VNbMoRu3 (P4mm)

VNbMoRu3 was built from TaNbWRu3 (P4mm; itself made from NbRu by substitution) by replacing Ta by V, then replacing W by Mo.

r2SCAN: meta-GGA DFT (VASP), gave the structure
PBEsol: plane-wave DFT (VASP), relaxed for itself
MACE-MPA-0: machine-learned potential, relaxed for itself
LDA: plane-wave DFT (GPAW), at the r2SCAN geometry

Computing times, on virtual CPUs of a shared Intel Xeon server
Method | k-points | One run
r2SCAN (VASP) | 13×13×4 | not given
r2SCAN (GPAW) | 13×13×4 | 1.7 min on 8 CPUs
PBEsol (VASP) | 13×13×4 | not given
LDA (GPAW) | 13×13×4 | 2.7 min on 2 CPUs
MN15-L (VASP) | 13×13×4 | not given
MACE-MPA-0 | n/a | under 1 s on 1 CPU
One run is the wall time to compute the 6-atom cell from scratch, at fixed geometry with those k-points, plus any analysis of its bands, orbitals and charges, which differs between methods.

The density of states is a broadened average over interpolated bands, and can be 20% or more from the value at the Fermi level itself.

The crystal is tetragonal (P4mm). Its primitive cell in JSON:
{"lattice_angstrom": [[-2.9076, 0.0, 0.0], [0.0, -2.9076, 0.0], [0.0, 0.0, 10.4049]], "species": ["Nb", "Ru", "Ru", "Ru", "V", "Mo"], "fractional": [[0.0, 0.0, 0.3252], [0.5, 0.5, 0.1361], [0.5, 0.5, 0.5126], [0.5, 0.5, 0.8538], [0.0, 0.0, 0.9975], [0.0, 0.0, 0.6748]]}

Property | Method and value
Formation energy (eV/atom) | r2SCAN gives −0.151, PBEsol gives −0.105, MACE-MPA-0 gives −0.137
Volume per atom (Å³) | r2SCAN gives 14.66, PBEsol gives 14.36, MACE-MPA-0 gives 15.00
Bulk modulus (GPa) | MACE-MPA-0 gives 223
Density of states at E_F (states/eV per atom) | r2SCAN gives 0.90, PBEsol gives 1.00, LDA gives 1.02

It has no band gap in r2SCAN, and the states at the Fermi level are mainly Ru d and Mo d.

At 0 K, MACE-MPA-0 finds no imaginary vibration in a supercell of 24 atoms.